Relaxed structures: HfZrTi2N4

One point defect at a time was put into HfZrTi2N4: N vacancy (next to 3 Hf and 3 Ti); Hf vacancy. The perfect cell has 32 atoms. Its lattice was held, and the atoms relaxed.

A neutral N vacancy (next to 3 Hf and 3 Ti) in HfZrTi2N4 (R-3m), 32-atom cell, relaxed in PBE (VASP):
{"group": "R3m", "cell": {"a": 6.268, "c": 30.461}, "sites": [["Hf", "3a", 0, 0, 0.5002], ["Hf", "9b", 0.1684, 0.3368, 0.8326], ["N", "3a", 0, 0, 0.1243], ["N", "3a", 0, 0, 0.378], ["N", "3a", 0, 0, 0.622], ["N", "9b", 0.0005, 0.5002, 0.8759], ["N", "9b", 0.0014, 0.5007, 0.1238], ["N", "9b", 0.004, 0.502, 0.6212], ["N", "9b", 0.1667, 0.3335, 0.7114], ["Ti", "3a", 0, 0, 0.2503], ["Ti", "3a", 0, 0, 0.7498], ["Ti", "9b", 0.0152, 0.5076, 0.2512], ["Ti", "9b", 0.1684, 0.3368, 0.0842], ["Zr", "3a", 0, 0, 0.9998], ["Zr", "9b", 0.0012, 0.5006, 0.9996]]}

A neutral Hf vacancy in HfZrTi2N4 (R-3m), 32-atom cell, relaxed in PBE (VASP):
{"group": "R-3m", "cell": {"a": 6.268, "c": 30.461}, "sites": [["Hf", "9e", 0, 0.5, 0], ["N", "6c", 0, 0, 0.1216], ["N", "6c", 0, 0, 0.3755], ["N", "18h", 0.0026, 0.5013, 0.1216], ["N", "18h", 0.012, 0.506, 0.3774], ["Ti", "6c", 0, 0, 0.2476], ["Ti", "18h", 0.0124, 0.5062, 0.7477], ["Zr", "3b", 0, 0, 0.5], ["Zr", "9d", 0, 0.5, 0.5]]}
